TiWC (Cm)

This crystal was built from TiMoC (Cm; itself made from Ta2N by substitution) by replacing Mo by W.

The geometry is from r2SCAN (our DFT code, 500 eV cutoff) under symmetry constraints. Values from PBEsol (our DFT code) follow a separate relaxation.

Computing times, on virtual CPUs of a shared AMD EPYC server
Method | k-points | One run
r2SCAN (our DFT code) | 7×7×7 | 1.8 min on 1 CPU
PBEsol (our DFT code) | 7×7×7 | 64 s on 1 CPU
OFR2 (VASP) | 7×7×7 | not given
LAK (VASP) | 7×7×7 | not given
HSEsol (our DFT code) | 7×7×7 | 88 s on 6 CPUs
HSE06 (our DFT code) | 7×7×7 | 88 s on 6 CPUs
One run is the wall time to compute the 9-atom cell from scratch, at fixed geometry with those k-points, plus any analysis of its bands, orbitals and charges, which differs between methods.

The formation energy's elemental references include diamond-cubic C. The resistivity is only the part that phonons cause in a perfect, ordered crystal, by the Boltzmann equation with harmonic phonons and no thermal expansion. In tests, half of 74 compounds measured 1.1 to 2 times r2SCAN's value, or 1.2 to 2.1 times PBEsol's, in part from their defects. A quarter measured more, carbides often several times as much, and a few about a third less than was computed. Spin-orbit coupling is left out, and can matter with W: in tests with Ta, W, Re, Ir and Pt, leaving it out put the resistivity 4 to 36% low. The mean over directions is the inverse of the mean conductivity, and is near a polycrystal's value.

data_TiWC
_symmetry_space_group_name_H-M 'Cm'
_symmetry_Int_Tables_number 8
_cell_length_a 5.24
_cell_length_b 9.057
_cell_length_c 4.747
_cell_angle_alpha 90
_cell_angle_beta 90.38
_cell_angle_gamma 90
loop_
_atom_site_label
_atom_site_fract_x
_atom_site_fract_y
_atom_site_fract_z
C1 0.0035 0.3333 0.4999
C2 0.0058 0 0.0016
Ti1 0.3281 0.3308 0.2382
Ti2 0.659 0 0.7667
W1 0.336 0 0.2609
W2 0.1679 0.169 0.7472

Formation energy (eV/atom): r2SCAN gives −0.547, PBEsol gives −0.530
Volume per atom (Å³): r2SCAN gives 12.52, PBEsol gives 12.31
Resistivity from phonons at 300 K (mean over directions), in μΩ cm: r2SCAN gives 56.3, PBEsol gives 53.1
Bulk modulus (GPa): PBEsol gives 274

It has no band gap in r2SCAN, and the states at the Fermi level are mainly Ti d and W d. It has none in HSEsol or HSE06 either.

At 0 K, r2SCAN finds no imaginary vibration in a supercell of 108 atoms.